LiGaS2 (Amm2)

This crystal was derived from InGaS2 (Pmn21; itself made from InS by substitution) by replacing In by Li.

How was it computed?
The DFT code relaxed the cell in PBEsol, with the DFT code's soft PAW datasets, plane waves to 420 eV, Gaussian smearing of 0.1 eV. That geometry also served for the hybrid HSE06. A copy was also relaxed with the machine-learned potential PET-MAD-S 1.6.

Computing times, on virtual CPUs of a shared Intel Xeon (Granite Rapids) server
Method | k-points | One run
PBEsol | 10×9×4 | 2 min on 1 CPU
r2SCAN | 10×9×4 | 2.9 min on 1 CPU
HSE06 | 6×5×2 | 2.6 min on 2 CPUs
PET-MAD-S 1.6 | n/a | under 1 s on 1 CPU
One run is the wall time to compute the 8-atom cell from scratch, at fixed geometry with those k-points, plus any analysis of its bands, orbitals and charges, which differs between methods.

An atom moved by 3.2 Å as the cell relaxed, so its bonds may not be those that it was built with. The cell's proportions changed by 42% as it relaxed. A machine-learned potential finds that this structure, once disturbed, distorts and gains at least 96 meV per atom. The formation energy's elemental references include the S8 molecule.

What does the calculation predict?
Property | Method and value
Band gap (eV) | PBEsol gives 1.83, HSE06 gives 3.07
Formation energy (eV/atom) | PBEsol gives −0.953, PET-MAD-S 1.6 gives −1.108
Volume per atom (Å³) | PBEsol gives 18.68, PET-MAD-S 1.6 gives 19.10

In PBEsol the valence edge is mainly S p; the conduction edge is mainly S s and Ga s.

What has been measured?
A sample of this composition has been made, with a cell that fits Pna21 (quoted by Vu et al., 2020).

What is known of its stability?
At 0 K, PBEsol finds it unstable, with imaginary vibration at the zone centre (down to 84i cm⁻¹).

Where are the atoms?
The crystal is orthorhombic (Amm2). Its 8-atom cell in POSCAR format:
LiGaS2
1.0
3.4962 0 0
0 3.642 0
0 0 11.7377
S Ga Li
4 2 2
Direct
0.5 0.5 0.9405
0.5 0 0.1976
0 0 0.6976
0 0.5 0.4405
0.5 0.5 0.3135
0 0.5 0.8135
0.5 0 0.5483
0 0 0.0483